Relaxed structures: Mo3S4SeTe

In Mo3S4SeTe, one S atom in 20 (site 1 of 4) was replaced by P, Br or I. All runs used one cell of 45 atoms, in which the atoms and the lattice relaxed.

Mo3S4SeTe (Cm), relaxed in PBE+D3(BJ):
{"group": "Cm", "cell": {"a": 12.734, "b": 3.233, "c": 9.804, "beta": 122.49}, "sites": [["Mo", "2a", 0.1692, 0.5, 0.3392], ["Mo", "2a", 0.3367, 0, 0.664], ["Mo", "2a", 0.4993, 0.5, 0.9955], ["S", "2a", 0.1733, 0.5, 0.5862], ["S", "2a", 0.2166, 0, 0.1997], ["S", "2a", 0.3358, 0, 0.907], ["S", "2a", 0.3907, 0.5, 0.5292], ["Se", "2a", 0.0704, 0.5, 0.8615], ["Te", "2a", 0.472, 0.5, 0.2517]]}

Mo3S4SeTe (Cm), relaxed in r2SCAN+rVV10:
{"group": "Cm", "cell": {"a": 13.157, "b": 3.257, "c": 10.016, "beta": 123.57}, "sites": [["Mo", "2a", 0.1688, 0.5, 0.3394], ["Mo", "2a", 0.3369, 0, 0.6638], ["Mo", "2a", 0.4993, 0.5, 0.9957], ["S", "2a", 0.1777, 0.5, 0.585], ["S", "2a", 0.2129, 0, 0.2022], ["S", "2a", 0.3396, 0, 0.9044], ["S", "2a", 0.3865, 0.5, 0.5301], ["Se", "2a", 0.066, 0.5, 0.8641], ["Te", "2a", 0.4763, 0.5, 0.2493]]}

P substituting for S (site 1 of 4) in Mo3S4SeTe (Cm), 1 in 20, relaxed in r2SCAN+D3(BJ):
45
Lattice="-5.3404 0 8.3888 6.4337 -8.1596 -0.0381 6.4337 8.1596 -0.0381" pbc="T T T"
Mo 6.41 -4.884 0.006
Mo 6.429 -1.628 -0.005
Mo 12.836 0 -0.034
Mo 6.429 1.628 -0.005
Mo 6.41 4.884 0.006
S 8.012 -3.264 0.753
S 1.566 -1.641 0.785
S 8.016 0 0.755
S 1.566 1.641 0.785
S 8.012 3.264 0.753
Se 4.822 -6.52 1.116
Se 4.825 -3.248 1.108
Se 4.826 0 1.093
Se 4.825 3.248 1.108
Se 4.822 6.52 1.116
Mo 6.735 -3.259 2.767
Mo 0.309 -1.637 2.808
Mo 6.725 0 2.763
Mo 0.309 1.637 2.808
Mo 6.735 3.259 2.767
S 8.382 -1.624 3.419
S 1.967 0 3.445
S 8.382 1.624 3.419
S 1.96 -3.27 3.458
S 1.96 3.27 3.458
S 5.362 -4.894 3.894
S 5.349 -1.632 3.888
S -1.061 0 3.934
S 5.349 1.632 3.888
S 5.362 4.894 3.894
Mo 0.742 -3.259 5.516
Mo 7.151 -1.637 5.482
Mo 0.761 0 5.512
Mo 7.151 1.637 5.482
Mo 0.742 3.259 5.516
Te 2.759 -4.9 6.268
Te 2.787 -1.633 6.26
Te -3.697 0 6.301
Te 2.787 1.633 6.26
Te 2.759 4.9 6.268
S 5.848 -3.276 6.633
P 5.816 0 6.631
S 5.848 3.276 6.633
S -0.572 -1.624 6.664
S -0.572 1.624 6.664

P substituting for S (site 1 of 4) in Mo3S4SeTe (Cm), 1 in 20, relaxed in PBE+D3(BJ):
45
Lattice="-5.1635 0 8.2998 6.2649 -8.1098 -0.0095 6.2649 8.1098 -0.0095" pbc="T T T"
Mo 6.24 -4.857 0.035
Mo 6.263 -1.619 0.023
Mo 12.493 0 0.023
Mo 6.263 1.619 0.023
Mo 6.24 4.857 0.035
S 7.86 -3.247 0.765
S 1.579 -1.628 0.769
S 7.867 0 0.765
S 1.579 1.628 0.769
S 7.86 3.247 0.765
Se 4.637 -6.482 1.143
Se 4.644 -3.228 1.136
Se 4.647 0 1.121
Se 4.644 3.228 1.136
Se 4.637 6.482 1.143
Mo 6.576 -3.239 2.774
Mo 0.315 -1.626 2.788
Mo 6.568 0 2.769
Mo 0.315 1.626 2.788
Mo 6.576 3.239 2.774
S 1.978 -3.248 3.432
S 8.234 -1.615 3.422
S 1.985 0 3.419
S 8.234 1.615 3.422
S 1.978 3.248 3.432
S 5.188 -4.863 3.894
S 5.178 -1.621 3.889
S -1.067 0 3.908
S 5.178 1.621 3.889
S 5.188 4.863 3.894
Mo 0.74 -3.24 5.479
Mo 6.983 -1.625 5.472
Mo 0.763 0 5.477
Mo 6.983 1.625 5.472
Mo 0.74 3.24 5.479
Te 2.771 -4.87 6.215
Te 2.806 -1.622 6.208
Te -3.515 0 6.222
Te 2.806 1.622 6.208
Te 2.771 4.87 6.215
S 5.671 -3.251 6.621
S -0.579 -1.614 6.626
P 5.621 0 6.619
S -0.579 1.614 6.626
S 5.671 3.251 6.621

P substituting for S (site 1 of 4) in Mo3S4SeTe (Cm), 1 in 20, relaxed in r2SCAN+rVV10:
45
Lattice="-5.384 0 8.4079 6.4755 -8.1714 -0.045 6.4755 8.1714 -0.045" pbc="T T T"
Mo 6.452 -4.892 -0.002
Mo 6.471 -1.63 -0.013
Mo 12.921 0 -0.048
Mo 6.471 1.63 -0.013
Mo 6.452 4.892 -0.002
S 8.055 -3.269 0.748
S 8.055 3.269 0.748
S 1.568 -1.643 0.788
S 8.058 0 0.751
S 1.568 1.643 0.788
Se 4.862 -6.529 1.109
Se 4.865 -3.253 1.1
Se 4.866 0 1.086
Se 4.865 3.253 1.1
Se 4.862 6.529 1.109
Mo 6.776 -3.264 2.764
Mo 0.307 -1.64 2.813
Mo 6.765 0 2.76
Mo 0.307 1.64 2.813
Mo 6.776 3.264 2.764
S 8.423 -1.627 3.418
S 8.423 1.627 3.418
S 1.96 -3.275 3.463
S 1.967 0 3.45
S 1.96 3.275 3.463
S 5.401 -4.901 3.893
S 5.388 -1.635 3.887
S -1.064 0 3.94
S 5.388 1.635 3.887
S 5.401 4.901 3.893
Mo 0.741 -3.263 5.525
Mo 7.192 -1.64 5.484
Mo 0.76 0 5.52
Mo 7.192 1.64 5.484
Mo 0.741 3.263 5.525
Te 2.761 -4.907 6.277
Te 2.788 -1.635 6.269
Te -3.737 0 6.317
Te 2.788 1.635 6.269
Te 2.761 4.907 6.277
S 5.887 -3.281 6.635
P 5.856 0 6.633
S 5.887 3.281 6.635
S -0.576 -1.626 6.673
S -0.576 1.626 6.673

Br substituting for S (site 1 of 4) in Mo3S4SeTe (Cm), 1 in 20, relaxed in r2SCAN+D3(BJ):
45
Lattice="-5.4071 0 8.3625 6.5717 -8.1443 -0.0021 6.5717 8.1443 -0.0021" pbc="T T T"
Mo 6.567 -4.902 0.039
Mo 6.56 -1.628 0.036
Mo 6.56 1.628 0.036
Mo 6.567 4.902 0.039
Mo -0.001 0 0.124
S 8.167 -3.263 0.766
S 1.611 -1.624 0.796
S 8.169 0 0.769
S 1.611 1.624 0.796
S 8.167 3.263 0.766
Se 4.978 -6.5 1.202
Se 4.981 -3.265 1.151
Se 4.979 0 1.16
Se 4.981 3.265 1.151
Se 4.978 6.5 1.202
Mo 6.908 -3.256 2.797
Mo 0.339 -1.628 2.823
Mo 6.912 0 2.804
Mo 0.339 1.628 2.823
Mo 6.908 3.256 2.797
S 8.582 -1.637 3.434
S 8.582 1.637 3.434
S 2.002 -3.26 3.454
S 2.004 0 3.464
S 2.002 3.26 3.454
S 5.537 -4.883 3.943
S 5.524 -1.639 3.907
S 5.524 1.639 3.907
S 5.537 4.883 3.943
S -1.042 0 3.956
Mo 0.779 -3.261 5.519
Mo 7.342 -1.672 5.463
Mo 0.777 0 5.519
Mo 7.342 1.672 5.463
Mo 0.779 3.261 5.519
Te 2.826 -4.895 6.242
Te 2.807 -1.639 6.245
Te 2.807 1.639 6.245
Te 2.826 4.895 6.242
Te -3.814 0 6.27
S 6.043 -3.27 6.687
S -0.538 -1.629 6.692
Br 5.824 0 6.735
S -0.538 1.629 6.692
S 6.043 3.27 6.687

Br substituting for S (site 1 of 4) in Mo3S4SeTe (Cm), 1 in 20, relaxed in PBE+D3(BJ):
45
Lattice="-5.2645 0 8.2591 6.4245 -8.0771 0.0148 6.4245 8.0771 0.0148" pbc="T T T"
Mo 6.418 -4.865 0.049
Mo 6.406 -1.616 0.049
Mo 6.406 1.616 0.049
Mo 6.418 4.865 0.049
Mo 0.002 0 0.1
S 8.036 -3.235 0.762
S 1.632 -1.61 0.771
S 8.037 0 0.764
S 1.632 1.61 0.771
S 8.036 3.235 0.762
Se 4.809 -6.451 1.207
Se 4.81 -3.241 1.165
Se 4.808 0 1.178
Se 4.81 3.241 1.165
Se 4.809 6.451 1.207
Mo 6.765 -3.233 2.787
Mo 0.342 -1.615 2.79
Mo 6.771 0 2.795
Mo 0.342 1.615 2.79
Mo 6.765 3.233 2.787
S 2.021 -3.232 3.418
S 8.455 -1.624 3.418
S 2.02 0 3.428
S 8.455 1.624 3.418
S 2.021 3.232 3.418
S 5.37 -4.844 3.92
S 5.366 -1.625 3.893
S -1.062 0 3.912
S 5.366 1.625 3.893
S 5.37 4.844 3.92
Mo 7.198 -1.653 5.443
Mo 7.198 1.653 5.443
Mo 0.769 -3.234 5.468
Mo 0.761 0 5.468
Mo 0.769 3.234 5.468
Te 2.844 -4.848 6.173
Te 2.812 -1.627 6.172
Te -3.628 0 6.177
Te 2.812 1.627 6.172
Te 2.844 4.848 6.173
S 5.865 -3.24 6.644
S -0.572 -1.618 6.632
S -0.572 1.618 6.632
S 5.865 3.24 6.644
Br 5.668 0 6.688

Br substituting for S (site 1 of 4) in Mo3S4SeTe (Cm), 1 in 20, relaxed in r2SCAN+rVV10:
45
Lattice="-5.455 0 8.3792 6.6172 -8.1532 -0.0104 6.6172 8.1532 -0.0104" pbc="T T T"
Mo 6.613 -4.908 0.031
Mo 6.607 -1.63 0.025
Mo 6.607 1.63 0.025
Mo 6.613 4.908 0.031
Mo -0.003 0 0.124
S 8.214 -3.267 0.76
S 1.611 -1.625 0.798
S 8.216 0 0.763
S 1.611 1.625 0.798
S 8.214 3.267 0.76
Se 5.025 -3.268 1.141
Se 5.024 0 1.15
Se 5.025 3.268 1.141
Se 5.021 -6.507 1.194
Se 5.021 6.507 1.194
Mo 6.952 -3.26 2.792
Mo 0.337 -1.63 2.826
Mo 6.956 0 2.799
Mo 0.337 1.63 2.826
Mo 6.952 3.26 2.792
S 8.627 -1.639 3.43
S 8.627 1.639 3.43
S 2.003 -3.264 3.458
S 2.004 0 3.467
S 2.003 3.264 3.458
S 5.579 -4.888 3.941
S 5.564 -1.641 3.903
S 5.564 1.641 3.903
S 5.579 4.888 3.941
S -1.045 0 3.962
Mo 0.78 -3.264 5.526
Mo 7.385 -1.673 5.46
Mo 0.777 0 5.526
Mo 7.385 1.673 5.46
Mo 0.78 3.264 5.526
Te 2.828 -4.902 6.249
Te 2.828 4.902 6.249
Te 2.811 -1.641 6.251
Te -3.859 0 6.285
Te 2.811 1.641 6.251
S 6.085 -3.273 6.684
S -0.542 -1.631 6.697
Br 5.861 0 6.732
S -0.542 1.631 6.697
S 6.085 3.273 6.684

I substituting for S (site 1 of 4) in Mo3S4SeTe (Cm), 1 in 20, relaxed in r2SCAN+D3(BJ):
45
Lattice="-5.4063 0 8.3224 6.6557 -8.1601 0.0514 6.6557 8.1601 0.0514" pbc="T T T"
Mo 6.657 -4.906 0.097
Mo 6.647 -1.632 0.081
Mo 6.647 1.632 0.081
Mo 6.657 4.906 0.097
Mo 0.016 0 0.163
S 8.265 -3.264 0.801
S 1.632 -1.64 0.791
S 8.258 0 0.806
S 1.632 1.64 0.791
S 8.265 3.264 0.801
Se 5.082 -3.267 1.218
Se 5.078 0 1.22
Se 5.082 3.267 1.218
Se 5.091 -6.5 1.301
Se 5.091 6.5 1.301
Mo 7.028 -3.262 2.846
Mo 0.386 -1.636 2.835
Mo 0.386 1.636 2.835
Mo 7.028 3.262 2.846
Mo 7.024 0 2.854
S 2.046 -3.277 3.449
S 2.046 3.277 3.449
S 8.7 -1.636 3.473
S 2.051 0 3.461
S 8.7 1.636 3.473
S 5.67 -4.89 4.011
S 5.649 -1.65 3.961
S -0.987 0 3.975
S 5.649 1.65 3.961
S 5.67 4.89 4.011
Mo 0.834 -3.273 5.524
Mo 7.474 -1.693 5.515
Mo 0.836 0 5.526
Mo 7.474 1.693 5.515
Mo 0.834 3.273 5.524
Te 2.891 -4.907 6.24
Te 2.858 -1.658 6.224
Te -3.864 0 6.218
Te 2.858 1.658 6.224
Te 2.891 4.907 6.24
S -0.472 -1.633 6.709
S -0.472 1.633 6.709
S 6.193 -3.29 6.77
S 6.193 3.29 6.77
I 5.818 0 6.86

I substituting for S (site 1 of 4) in Mo3S4SeTe (Cm), 1 in 20, relaxed in PBE+D3(BJ):
45
Lattice="-5.2641 0 8.2261 6.4967 -8.0923 0.0611 6.4967 8.0923 0.0611" pbc="T T T"
Mo 6.498 -4.868 0.096
Mo 6.478 -1.618 0.088
Mo 0.028 0 0.138
Mo 6.478 1.618 0.088
Mo 6.498 4.868 0.096
S 8.121 -3.234 0.791
S 1.655 -1.629 0.769
S 8.109 0 0.797
S 1.655 1.629 0.769
S 8.121 3.234 0.791
Se 4.898 -3.245 1.223
Se 4.892 0 1.232
Se 4.898 3.245 1.223
Se 4.911 -6.452 1.292
Se 4.911 6.452 1.292
Mo 6.869 -3.238 2.83
Mo 0.384 -1.625 2.801
Mo 6.867 0 2.839
Mo 0.384 1.625 2.801
Mo 6.869 3.238 2.83
S 2.059 -3.25 3.416
S 2.059 0 3.431
S 2.059 3.25 3.416
S 8.558 -1.623 3.451
S 8.558 1.623 3.451
S 5.475 -1.635 3.942
S -1.014 0 3.924
S 5.475 1.635 3.942
S 5.483 -4.849 3.978
S 5.483 4.849 3.978
Mo 0.812 -3.249 5.474
Mo 7.314 -1.679 5.488
Mo 0.805 0 5.476
Mo 7.314 1.679 5.488
Mo 0.812 3.249 5.474
Te -3.673 0 6.131
Te 2.906 -4.859 6.171
Te 2.847 -1.645 6.151
Te 2.847 1.645 6.151
Te 2.906 4.859 6.171
S -0.519 -1.623 6.648
S -0.519 1.623 6.648
S 5.99 -3.256 6.721
S 5.99 3.256 6.721
I 5.65 0 6.803

I substituting for S (site 1 of 4) in Mo3S4SeTe (Cm), 1 in 20, relaxed in r2SCAN+rVV10:
45
Lattice="-5.457 0 8.3351 6.7076 -8.1678 0.0446 6.7076 8.1678 0.0446" pbc="T T T"
Mo 6.709 -4.911 0.089
Mo 6.7 -1.634 0.073
Mo 6.7 1.634 0.073
Mo 6.709 4.911 0.089
Mo 0.012 0 0.161
S 8.32 -3.269 0.795
S 1.632 -1.64 0.791
S 8.313 0 0.8
S 1.632 1.64 0.791
S 8.32 3.269 0.795
Se 5.133 -3.27 1.211
Se 5.13 0 1.212
Se 5.133 3.27 1.211
Se 5.14 -6.506 1.295
Se 5.14 6.506 1.295
Mo 7.08 -3.265 2.842
Mo 0.385 -1.638 2.837
Mo 0.385 1.638 2.837
Mo 7.08 3.265 2.842
Mo 7.075 0 2.85
S 2.048 -3.279 3.451
S 8.753 -1.638 3.469
S 2.053 0 3.463
S 8.753 1.638 3.469
S 2.048 3.279 3.451
S 5.72 -4.895 4.011
S 5.697 -1.652 3.958
S -0.988 0 3.981
S 5.697 1.652 3.958
S 5.72 4.895 4.011
Mo 0.838 -3.274 5.53
Mo 7.525 -1.695 5.512
Mo 0.84 0 5.532
Mo 7.525 1.695 5.512
Mo 0.838 3.274 5.53
Te 2.897 -4.913 6.243
Te 2.867 -1.658 6.228
Te -3.915 0 6.228
Te 2.867 1.658 6.228
Te 2.897 4.913 6.243
S -0.472 -1.634 6.714
S -0.472 1.634 6.714
S 6.243 -3.294 6.767
S 6.243 3.294 6.767
I 5.861 0 6.856
